Relaxed structures: Sc2TiRh3

In Sc2TiRh3, every Sc atom was replaced by Y, Zr or Hf. Each began in the structure of Sc2TiRh3, and the atoms and the lattice relaxed within its symmetry.

Sc2TiRh3 (P4/mmm), relaxed in LDA (VASP):
{"group": "P4/mmm", "cell": {"a": 3.079, "c": 9.626}, "sites": [["Rh", "1d", 0.5, 0.5, 0.5], ["Rh", "2h", 0.5, 0.5, 0.154], ["Sc", "2g", 0, 0, 0.3311], ["Ti", "1a", 0, 0, 0]]}

Sc2TiRh3 (P4/mmm), relaxed in r2SCAN+SOC (our DFT code):
{"group": "P4/mmm", "cell": {"a": 3.135, "c": 9.762}, "sites": [["Rh", "1d", 0.5, 0.5, 0.5], ["Rh", "2h", 0.5, 0.5, 0.1523], ["Sc", "2g", 0, 0, 0.3314], ["Ti", "1a", 0, 0, 0]]}

Y2TiRh3 (P4/mmm), relaxed in PBEsol (our DFT code):
{"group": "P4/mmm", "cell": {"a": 3.192, "c": 10.406}, "sites": [["Rh", "1d", 0.5, 0.5, 0.5], ["Rh", "2h", 0.5, 0.5, 0.1367], ["Ti", "1a", 0, 0, 0], ["Y", "2g", 0, 0, 0.3262]]}

Y2TiRh3 (P4/mmm), relaxed in LDA (VASP):
{"group": "P4/mmm", "cell": {"a": 3.161, "c": 10.327}, "sites": [["Rh", "1d", 0.5, 0.5, 0.5], ["Rh", "2h", 0.5, 0.5, 0.1369], ["Ti", "1a", 0, 0, 0], ["Y", "2g", 0, 0, 0.326]]}

Y2TiRh3 (P4/mmm), relaxed in r2SCAN+SOC (our DFT code):
{"group": "P4/mmm", "cell": {"a": 3.22, "c": 10.507}, "sites": [["Rh", "1d", 0.5, 0.5, 0.5], ["Rh", "2h", 0.5, 0.5, 0.1359], ["Ti", "1a", 0, 0, 0], ["Y", "2g", 0, 0, 0.3263]]}

Zr2TiRh3 (P4/mmm), relaxed in PBEsol (our DFT code):
{"group": "P4/mmm", "cell": {"a": 3.045, "c": 10.481}, "sites": [["Rh", "1d", 0.5, 0.5, 0.5], ["Rh", "2h", 0.5, 0.5, 0.143], ["Ti", "1a", 0, 0, 0], ["Zr", "2g", 0, 0, 0.3264]]}

Zr2TiRh3 (P4/mmm), relaxed in LDA (VASP):
{"group": "P4/mmm", "cell": {"a": 3.017, "c": 10.444}, "sites": [["Rh", "1d", 0.5, 0.5, 0.5], ["Rh", "2h", 0.5, 0.5, 0.1424], ["Ti", "1a", 0, 0, 0], ["Zr", "2g", 0, 0, 0.3262]]}

Zr2TiRh3 (P4/mmm), relaxed in r2SCAN+SOC (our DFT code):
{"group": "P4/mmm", "cell": {"a": 3.073, "c": 10.529}, "sites": [["Rh", "1d", 0.5, 0.5, 0.5], ["Rh", "2h", 0.5, 0.5, 0.1427], ["Ti", "1a", 0, 0, 0], ["Zr", "2g", 0, 0, 0.3264]]}

Hf2TiRh3 (P4/mmm), relaxed in r2SCAN (our DFT code):
{"group": "P4/mmm", "cell": {"a": 3.096, "c": 10.226}, "sites": [["Hf", "2g", 0, 0, 0.3262], ["Rh", "1d", 0.5, 0.5, 0.5], ["Rh", "2h", 0.5, 0.5, 0.1484], ["Ti", "1a", 0, 0, 0]]}

Hf2TiRh3 (P4/mmm), relaxed in PBEsol (our DFT code):
{"group": "P4/mmm", "cell": {"a": 3.073, "c": 10.18}, "sites": [["Hf", "2g", 0, 0, 0.3261], ["Rh", "1d", 0.5, 0.5, 0.5], ["Rh", "2h", 0.5, 0.5, 0.1481], ["Ti", "1a", 0, 0, 0]]}

Hf2TiRh3 (P4/mmm), relaxed in LDA (VASP):
{"group": "P4/mmm", "cell": {"a": 3.041, "c": 10.114}, "sites": [["Hf", "2g", 0, 0, 0.3263], ["Rh", "1d", 0.5, 0.5, 0.5], ["Rh", "2h", 0.5, 0.5, 0.1483], ["Ti", "1a", 0, 0, 0]]}

Hf2TiRh3 (P4/mmm), relaxed in r2SCAN+SOC (our DFT code):
{"group": "P4/mmm", "cell": {"a": 3.096, "c": 10.216}, "sites": [["Hf", "2g", 0, 0, 0.3263], ["Rh", "1d", 0.5, 0.5, 0.5], ["Rh", "2h", 0.5, 0.5, 0.1488], ["Ti", "1a", 0, 0, 0]]}

Y2TiRh3 (P4/mmm), held on the lattice of Sc2TiRh3, relaxed in r2SCAN (our DFT code):
{"group": "P4/mmm", "cell": {"a": 3.134, "c": 9.765}, "sites": [["Rh", "1d", 0.5, 0.5, 0.5], ["Rh", "2h", 0.5, 0.5, 0.1424], ["Ti", "1a", 0, 0, 0], ["Y", "2g", 0, 0, 0.3259]]}

Y2TiRh3 (P4/mmm), held on the lattice of Sc2TiRh3, relaxed in PBEsol (our DFT code):
{"group": "P4/mmm", "cell": {"a": 3.109, "c": 9.694}, "sites": [["Rh", "1d", 0.5, 0.5, 0.5], ["Rh", "2h", 0.5, 0.5, 0.1433], ["Ti", "1a", 0, 0, 0], ["Y", "2g", 0, 0, 0.3258]]}

Y2TiRh3 (P4/mmm), held on the lattice of Sc2TiRh3, relaxed in LDA (VASP):
{"group": "P4/mmm", "cell": {"a": 3.079, "c": 9.626}, "sites": [["Rh", "1d", 0.5, 0.5, 0.5], ["Rh", "2h", 0.5, 0.5, 0.1434], ["Ti", "1a", 0, 0, 0], ["Y", "2g", 0, 0, 0.3256]]}

Y2TiRh3 (P4/mmm), held on the lattice of Sc2TiRh3, relaxed in r2SCAN+SOC (our DFT code):
{"group": "P4/mmm", "cell": {"a": 3.135, "c": 9.762}, "sites": [["Rh", "1d", 0.5, 0.5, 0.5], ["Rh", "2h", 0.5, 0.5, 0.1424], ["Ti", "1a", 0, 0, 0], ["Y", "2g", 0, 0, 0.3259]]}
